Relaxed structures: SeO2

In SeO2, one Se atom in 16 (site 1 of 2) was replaced by Cu, Cd or Sn. All runs used one cell of 48 atoms, in which the atoms and the lattice relaxed.

SeO2 (Pmc21), relaxed in r2SCAN+D3(BJ)-ATM (our DFT code):
{"group": "Pmc2_1", "cell": {"a": 5.094, "b": 4.504, "c": 7.467}, "sites": [["O", "2a", 0, 0.2601, 0.698], ["O", "2b", 0.5, 0.3922, 0.4137], ["O", "4c", 0.2506, 0.1516, 0.0345], ["Se", "2a", 0, 0.1238, 0.4961], ["Se", "2b", 0.5, 0.2538, 0.8736]]}

Cu substituting for Se (site 1 of 2) in SeO2 (Pmc21), 1 in 16, spin-polarized, relaxed in r2SCAN+D3(BJ) (our DFT code):
48
Lattice="0 -8.6397 0.2578 -5.078 -4.1027 -7.6214 5.078 4.5371 -7.8792" pbc="T T T"
Se 0 0.229 -15.451
Se 0 -4.242 -15.212
O 0 -0.17 -13.859
O 0 -4.75 -13.645
O 1.812 1.751 -12.438
O -1.812 -6.888 -12.18
Cu 0 -8.029 -11.732
O -1.261 -0.813 -11.527
O 1.261 -0.813 -11.527
Se 0 -3.382 -11.296
O -1.298 -4.616 -11.083
O 1.298 -4.616 -11.083
O 0 -7.34 -10.014
O 0 -2.926 -9.723
Se 2.633 1.503 -8.77
Se -2.413 -2.849 -8.617
Se 2.413 -2.849 -8.617
Se -2.633 -7.136 -8.512
O 2.32 -1.238 -8.457
O -2.737 -5.528 -8.333
O 2.737 -5.528 -8.333
O -2.32 -9.878 -8.2
Se 0 -0.025 -7.959
O 1.253 1.272 -7.655
O 3.844 -3.001 -7.526
O -1.253 -7.368 -7.397
Se 0 -4.539 -7.427
O 3.773 1.056 -7.396
O -3.844 -11.641 -7.268
O -1.318 -3.325 -7.246
O 1.318 -3.325 -7.246
O -3.773 -7.584 -7.138
O 0 -0.731 -6.514
O 0 -5.056 -5.888
Se 2.827 -1.222 -4.825
Se -2.827 -9.862 -4.567
Se -2.423 -5.568 -4.599
Se 2.423 -5.568 -4.599
O 2.162 1.479 -4.535
O -2.162 -7.16 -4.278
O -1.308 -1.221 -3.876
O 1.308 -1.221 -3.876
Se 0 -8.498 -3.752
Se 0 -3.739 -3.531
O -1.312 -4.9 -3.279
O 1.312 -4.9 -3.279
O 0 -8.017 -2.215
O 0 -3.171 -1.981

Cu substituting for Se (site 1 of 2) in SeO2 (Pmc21), 1 in 16, spin-polarized, relaxed in rVV10 (our DFT code):
48
Lattice="0 -8.565 0.1547 -5.217 -4.1626 -7.7745 5.217 4.4023 -7.9292" pbc="T T T"
Se 0 0.182 -15.69
Se 0 -4.404 -15.372
O 0 -0.285 -14.091
O 0 -4.878 -13.756
O 1.857 1.439 -12.542
O -1.857 -7.126 -12.387
Cu 0 -8.302 -11.94
O -1.316 -1.232 -11.79
O 1.316 -1.232 -11.79
Se 0 -3.564 -11.429
O -1.369 -4.788 -11.191
O 1.369 -4.788 -11.191
O 0 -7.621 -10.238
O 0 -3.092 -9.81
Se 2.809 1.505 -8.889
Se -2.418 -2.81 -8.779
Se 2.418 -2.81 -8.779
Se -2.809 -7.06 -8.734
O 2.212 -1.171 -8.666
O -2.212 -9.736 -8.511
O -3.035 -5.43 -8.545
O 3.035 -5.43 -8.545
Se 0 0.061 -8.134
O -1.286 -7.135 -7.704
O 1.286 -7.135 -7.704
O 3.942 -2.831 -7.724
O -3.942 -11.396 -7.569
Se 0 -4.554 -7.504
O 3.843 0.955 -7.405
O -3.843 -7.61 -7.25
O -1.384 -3.349 -7.305
O 1.384 -3.349 -7.305
O 0 -0.634 -6.645
O 0 -5.063 -5.917
Se 2.917 -1.364 -4.866
Se -2.421 -5.652 -4.78
Se 2.421 -5.652 -4.78
Se -2.917 -9.929 -4.712
O 2.052 1.284 -4.719
O -2.052 -7.281 -4.564
Se 0 0.055 -4.102
O -1.342 -1.409 -3.958
O 1.342 -1.409 -3.958
Se 0 -3.807 -3.575
O -1.376 -4.975 -3.332
O 1.376 -4.975 -3.332
O 0 -7.993 -2.393
O 0 -3.268 -1.965

Cu substituting for Se (site 1 of 2) in SeO2 (Pmc21), 1 in 16, spin-polarized, relaxed in r2SCAN+D3(BJ)-ATM (our DFT code):
48
Lattice="0 -8.6565 0.2615 -5.0811 -4.1084 -7.6569 5.0811 4.5481 -7.9185" pbc="T T T"
Se 0 0.238 -15.519
Se 0 -4.241 -15.278
O 0 -0.158 -13.927
O 0 -4.744 -13.71
O 1.806 1.76 -12.501
O -1.806 -6.897 -12.239
Cu 0 -8.041 -11.789
O -1.26 -0.811 -11.59
O 1.26 -0.811 -11.59
Se 0 -3.388 -11.344
O -1.299 -4.623 -11.136
O 1.299 -4.623 -11.136
O 0 -7.36 -10.067
O 0 -2.934 -9.772
Se 2.636 1.509 -8.809
Se -2.415 -2.851 -8.654
Se 2.415 -2.851 -8.654
Se -2.636 -7.147 -8.547
O 2.322 -1.24 -8.499
O -2.739 -5.539 -8.372
O 2.739 -5.539 -8.372
O -2.322 -9.897 -8.238
Se 0 -0.02 -7.993
O 1.253 1.279 -7.696
O 3.846 -3.003 -7.562
Se 0 -4.54 -7.458
O -1.253 -7.377 -7.435
O 3.776 1.063 -7.434
O -3.846 -11.659 -7.3
O -1.318 -3.324 -7.284
O 1.318 -3.324 -7.284
O -3.776 -7.593 -7.172
O 0 -0.719 -6.544
O 0 -5.052 -5.919
Se 2.832 -1.224 -4.843
Se -2.832 -9.881 -4.582
Se -2.423 -5.58 -4.616
Se 2.423 -5.58 -4.616
O 2.164 1.484 -4.556
O -2.164 -7.172 -4.294
O -1.311 -1.228 -3.898
O 1.311 -1.228 -3.898
Se 0 -8.522 -3.763
Se 0 -3.751 -3.54
O -1.314 -4.912 -3.294
O 1.314 -4.912 -3.294
O 0 -8.047 -2.224
O 0 -3.185 -1.99

Cd substituting for Se (site 1 of 2) in SeO2 (Pmc21), 1 in 16, relaxed in r2SCAN+D3(BJ) (our DFT code):
48
Lattice="0 -8.73 0.1448 -5.1623 -4.2458 -7.7325 5.1623 4.4842 -7.8773" pbc="T T T"
Se 0 -4.484 -15.305
O 0 -0.404 -14.13
O 0 -4.91 -13.738
O 1.886 1.615 -12.14
O -1.886 -7.115 -11.995
Cd 0 -8.371 -11.829
O -1.417 -1.403 -11.726
O 1.417 -1.403 -11.726
Se 0 -3.516 -11.369
O -1.352 -4.744 -11.112
O 1.352 -4.744 -11.112
O 0 -3.047 -9.807
O 0 -0.006 -9.665
Se 2.883 1.506 -8.888
Se -2.883 -7.224 -8.743
Se -2.479 -2.786 -8.691
Se 2.479 -2.786 -8.691
O -3.026 -5.627 -8.603
O 3.026 -5.627 -8.603
O 2.449 -1.19 -8.461
O -2.449 -9.92 -8.316
Se 0 -8.369 -7.956
O -1.284 -7.229 -7.703
O 1.284 -7.229 -7.703
Se 0 -4.482 -7.558
O 3.91 -3.054 -7.619
O -3.91 -11.784 -7.475
O 3.85 1.016 -7.448
O -3.85 -7.715 -7.304
O -1.365 -3.331 -7.334
O 1.365 -3.331 -7.334
O 0 -0.716 -6.929
O 0 -5.064 -6.039
O 1.884 1.29 -4.866
Se -2.375 -5.867 -4.794
Se 2.375 -5.867 -4.794
O -1.884 -7.44 -4.721
Se 2.862 -1.323 -4.674
Se -2.862 -10.053 -4.529
Se 0 -8.645 -3.958
O -1.319 -1.311 -3.827
O 1.319 -1.311 -3.827
Se 0 -4.002 -3.615
O -1.317 -5.137 -3.392
O 1.317 -5.137 -3.392
O 0 -8.021 -2.479
O 0 -3.431 -2.03
Se 0 -0.117 -0.058

Cd substituting for Se (site 1 of 2) in SeO2 (Pmc21), 1 in 16, relaxed in rVV10 (our DFT code):
48
Lattice="0 -8.713 0.1284 -5.296 -4.253 -7.7873 5.296 4.46 -7.9158" pbc="T T T"
Se 0 -4.517 -15.347
O 0 -0.423 -14.232
O 0 -4.928 -13.738
O 1.94 1.482 -12.209
O -1.94 -7.231 -12.08
Cd 0 -8.417 -11.911
O -1.457 -1.521 -11.832
O 1.457 -1.521 -11.832
Se 0 -3.573 -11.402
O -1.408 -4.81 -11.131
O 1.408 -4.81 -11.131
O 0 -3.091 -9.802
O 0 -0.077 -9.747
Se 3.033 1.528 -8.976
Se -3.033 -7.185 -8.847
O -3.215 -5.558 -8.698
O 3.215 -5.558 -8.698
Se -2.505 -2.747 -8.747
Se 2.505 -2.747 -8.747
O 2.435 -1.121 -8.544
O -2.435 -9.834 -8.415
Se 0 -8.282 -8.057
O -1.308 -7.083 -7.876
O 1.308 -7.083 -7.876
O 4.016 -2.94 -7.685
O -4.016 -11.653 -7.557
Se 0 -4.482 -7.549
O 3.932 1.007 -7.439
O -3.932 -7.706 -7.31
O -1.424 -3.334 -7.301
O 1.424 -3.334 -7.301
O 0 -0.62 -6.941
O 0 -5.083 -5.991
O 1.891 1.212 -4.962
Se -2.426 -5.901 -4.862
Se 2.426 -5.901 -4.862
O -1.891 -7.501 -4.834
Se 2.948 -1.392 -4.713
Se -2.948 -10.105 -4.584
Se 0 -8.645 -4.044
O -1.35 -1.421 -3.908
O 1.35 -1.421 -3.908
Se 0 -4.017 -3.635
O -1.361 -5.158 -3.382
O 1.361 -5.158 -3.382
O 0 -8.021 -2.532
O 0 -3.442 -1.988
Se 0 -0.054 -0.082

Cd substituting for Se (site 1 of 2) in SeO2 (Pmc21), 1 in 16, relaxed in r2SCAN+D3(BJ)-ATM (our DFT code):
48
Lattice="0 -8.7504 0.1472 -5.1657 -4.254 -7.7559 5.1657 4.4964 -7.9031" pbc="T T T"
Se 0 -4.489 -15.351
O 0 -0.393 -14.174
O 0 -4.912 -13.783
O 1.883 1.625 -12.177
O -1.883 -7.125 -12.03
Cd 0 -8.392 -11.864
O -1.418 -1.402 -11.767
O 1.418 -1.402 -11.767
Se 0 -3.525 -11.402
O -1.352 -4.752 -11.147
O 1.352 -4.752 -11.147
O 0 -3.054 -9.841
O 0 0 -9.696
Se 2.885 1.51 -8.914
Se -2.885 -7.24 -8.767
Se -2.481 -2.792 -8.717
Se 2.481 -2.792 -8.717
O -3.03 -5.643 -8.629
O 3.03 -5.643 -8.629
O 2.452 -1.196 -8.491
O -2.452 -9.946 -8.344
Se 0 -8.385 -7.983
O -1.285 -7.246 -7.728
O 1.285 -7.246 -7.728
Se 0 -4.487 -7.58
O 3.912 -3.06 -7.644
O -3.912 -11.81 -7.497
O 3.853 1.019 -7.474
O -1.366 -3.335 -7.361
O 1.366 -3.335 -7.361
O -3.853 -7.732 -7.327
O 0 -0.713 -6.96
O 0 -5.065 -6.061
O 1.883 1.296 -4.873
Se -2.374 -5.882 -4.804
Se 2.374 -5.882 -4.804
O -1.883 -7.454 -4.726
Se 2.865 -1.326 -4.685
Se -2.865 -10.077 -4.537
Se 0 -8.668 -3.966
O -1.322 -1.314 -3.84
O 1.322 -1.314 -3.84
Se 0 -4.013 -3.62
O -1.317 -5.149 -3.4
O 1.317 -5.149 -3.4
O 0 -8.047 -2.486
O 0 -3.444 -2.035
Se 0 -0.114 -0.054

Cd substituting for Se (site 1 of 2) in SeO2 (Pmc21), 1 in 16, relaxed in LDA (CP2K):
48
Lattice="0 -8.3291 0.0282 -5.1949 -4.1511 -7.5527 5.1949 4.1779 -7.5809" pbc="T T T"
Se 0 -4.581 -14.825
O 0 -0.611 -13.766
O 0 -4.981 -13.207
O -1.929 -7.09 -11.78
O 1.929 1.239 -11.808
Cd 0 -8.134 -11.656
O -1.42 -1.618 -11.375
O 1.42 -1.618 -11.375
Se 0 -3.514 -11.043
O -1.386 -4.738 -10.753
O 1.386 -4.738 -10.753
O 0 -0.138 -9.458
O 0 -3.073 -9.422
Se -3.007 -6.965 -8.61
Se 3.007 1.364 -8.638
Se -2.411 -2.694 -8.514
Se 2.411 -2.694 -8.514
O -3.21 -5.348 -8.406
O 3.21 -5.348 -8.406
O 2.292 -1.083 -8.275
O -2.292 -9.412 -8.246
Se 0 -8.01 -7.876
O -1.29 -6.813 -7.687
O 1.29 -6.813 -7.687
O -3.939 -11.153 -7.482
O 3.939 -2.824 -7.51
Se 0 -4.419 -7.303
O -3.85 -7.51 -7.074
O 3.85 0.819 -7.102
O -1.415 -3.312 -7.046
O 1.415 -3.312 -7.046
O 0 -0.698 -6.651
O 0 -4.973 -5.716
O 1.846 1.07 -4.776
O -1.846 -7.259 -4.748
Se -2.378 -5.665 -4.747
Se 2.378 -5.665 -4.747
Se -2.884 -9.673 -4.563
Se 2.884 -1.343 -4.591
Se 0 -8.294 -4.033
O -1.312 -1.434 -3.768
O 1.312 -1.434 -3.768
Se 0 -3.838 -3.565
O -1.348 -4.964 -3.28
O 1.348 -4.964 -3.28
O 0 -7.642 -2.54
O 0 -3.307 -1.889
Se 0 -0.057 -0.176

Sn substituting for Se (site 1 of 2) in SeO2 (Pmc21), 1 in 16, relaxed in r2SCAN+D3(BJ) (our DFT code):
48
Lattice="0.097 -8.8315 0.2971 -5.3298 -4.1167 -7.683 4.9586 4.6103 -7.7413" pbc="T T T"
O -0.389 -0.188 -13.812
O -0.494 -4.959 -13.567
O -1.871 -6.804 -12.263
O 1.429 -7.035 -12.115
Sn -0.296 -8.055 -11.657
O 0.938 -0.65 -11.359
O -1.55 -4.396 -11.301
Se -0.026 -3.36 -11.294
O -1.694 -9.5 -11.237
O 1.019 -4.759 -10.967
O -0.52 -7.279 -9.787
O -0.176 -2.902 -9.741
Se -2.082 -7.228 -8.95
Se -2.578 -2.963 -8.681
O -2.252 -5.671 -8.505
Se 2.419 -2.963 -8.494
Se 2.445 1.523 -8.539
O -2.486 -10.191 -8.254
O 2.433 -1.354 -8.32
O 2.612 -5.705 -7.987
Se -0.138 -0.183 -7.799
Se -5.228 -8.706 -7.511
O -4.01 -3.22 -7.538
O 1.057 1.195 -7.484
O -1.365 -7.807 -7.394
Se -0.114 -4.567 -7.421
O -1.436 -3.338 -7.306
O 3.822 -3.245 -7.347
O 1.22 -3.322 -7.196
O 3.593 1.015 -7.214
O -4.072 -7.709 -7.024
O -0.227 -0.797 -6.321
O -0.173 -5.069 -5.877
Se 3.243 -1.1 -5.088
Se -2.844 -10.091 -4.496
Se 2.231 -5.656 -4.503
Se -2.593 -5.624 -4.52
O 1.902 1.584 -4.48
O -2.416 -7.18 -4.056
O -1.636 -1.447 -3.795
Se 0.121 0.141 -3.839
O 1.218 -1.076 -3.698
Se -0.128 -3.719 -3.47
O -1.501 -4.832 -3.263
O 1.137 -4.96 -3.214
O -0.002 -8.137 -2.012
O -0.117 -3.199 -1.909
Se 0.015 -0.275 -0.019

Sn substituting for Se (site 1 of 2) in SeO2 (Pmc21), 1 in 16, relaxed in rVV10 (our DFT code):
48
Lattice="0.0428 -8.683 0.4243 -5.3626 -3.9719 -7.745 5.0939 4.6678 -7.9942" pbc="T T T"
Se -0.04 -3.851 -15.183
O -0.445 -0.014 -14.132
O -0.269 -4.549 -13.593
O 1.382 1.851 -12.539
O -2.08 -6.729 -12.384
O -1.749 -0.825 -11.868
Sn -0.356 -7.882 -11.747
O 0.998 -0.711 -11.714
Se -0.148 -3.151 -11.398
O -1.603 -4.344 -11.266
O 1.144 -4.406 -11.04
O -0.645 -7.173 -9.851
O -0.253 -2.696 -9.79
Se -2.237 -7.043 -8.899
Se 2.773 1.667 -8.772
Se -2.608 -2.752 -8.725
Se 2.424 -2.757 -8.688
O -2.367 -5.417 -8.596
O 2.328 -1.111 -8.643
O -2.614 -9.797 -8.222
O 2.942 -5.352 -8.194
Se 0.046 0.058 -8
O 3.958 -2.825 -7.612
O 1.197 -7.097 -7.47
Se -0.12 -4.364 -7.464
O -4.008 -3.043 -7.482
O -1.34 -7.48 -7.336
O -1.416 -3.066 -7.294
O 3.684 1.152 -7.285
O 1.315 -3.176 -7.249
O -4.025 -7.312 -6.907
O 0.156 -0.535 -6.472
O -0.163 -4.883 -5.881
Se 2.948 -1.101 -4.974
O 1.839 1.36 -4.725
Se -2.574 -5.561 -4.635
Se 2.173 -5.639 -4.62
Se -2.991 -9.918 -4.413
O -2.161 -7.097 -4.162
Se 0.14 0.287 -4.072
O 1.33 -1.156 -3.985
O -1.587 -1.409 -3.947
Se -0.136 -3.558 -3.528
O 1.15 -4.96 -3.294
O -1.584 -4.618 -3.293
O 0.168 -7.976 -2.055
O -0.007 -3.06 -1.944
Se -0.013 -0.229 -0.02

Sn substituting for Se (site 1 of 2) in SeO2 (Pmc21), 1 in 16, relaxed in r2SCAN+D3(BJ)-ATM (our DFT code):
48
Lattice="0.1006 -8.8574 0.2975 -5.3386 -4.1273 -7.7116 4.9603 4.6214 -7.7652" pbc="T T T"
O -0.393 -0.182 -13.856
O -0.496 -4.967 -13.619
O -1.865 -6.817 -12.306
O 1.426 -7.053 -12.158
Sn -0.297 -8.077 -11.699
O 0.931 -0.648 -11.402
O -1.702 -9.515 -11.277
O -1.551 -4.407 -11.348
Se -0.024 -3.373 -11.332
O 1.018 -4.775 -11.007
O -0.515 -7.305 -9.825
O -0.177 -2.917 -9.78
Se -2.076 -7.249 -8.988
Se -2.581 -2.976 -8.712
Se 2.44 1.525 -8.56
O -2.242 -5.692 -8.542
Se 2.423 -2.973 -8.518
O -2.484 -10.229 -8.29
O 2.442 -1.365 -8.344
O 2.608 -5.729 -8.009
Se -0.143 -0.184 -7.821
O -4.017 -3.229 -7.569
Se -5.238 -8.724 -7.542
O 1.055 1.191 -7.502
O -1.366 -7.833 -7.43
Se -0.114 -4.578 -7.446
O 3.824 -3.262 -7.366
O -1.439 -3.35 -7.337
O 1.218 -3.328 -7.224
O 3.594 1.018 -7.238
O -4.08 -7.728 -7.061
O -0.242 -0.793 -6.342
O -0.175 -5.077 -5.902
Se 3.257 -1.104 -5.105
Se -2.846 -10.122 -4.511
Se 2.231 -5.673 -4.51
Se -2.599 -5.639 -4.532
O 1.903 1.595 -4.482
O -2.427 -7.195 -4.066
O -1.642 -1.454 -3.812
Se 0.119 0.135 -3.844
O 1.217 -1.079 -3.707
Se -0.131 -3.736 -3.477
O -1.507 -4.848 -3.273
O 1.132 -4.975 -3.223
O -0.008 -8.173 -2.016
O -0.123 -3.216 -1.916
Se 0.015 -0.273 -0.012
